Relaxed structures: NiFe

In NiFe, every Ni atom was replaced by Co or Pd. Each began in the structure of NiFe, and the atoms and the lattice relaxed within its symmetry.

PdFe (P4/mmm), held on the lattice of NiFe, spin-polarized, relaxed in PBEsol (VASP):
{"group": "P4/mmm", "cell": {"a": 2.467, "c": 3.534}, "sites": [["Fe", "1a", 0, 0, 0], ["Pd", "1d", 0.5, 0.5, 0.5]]}
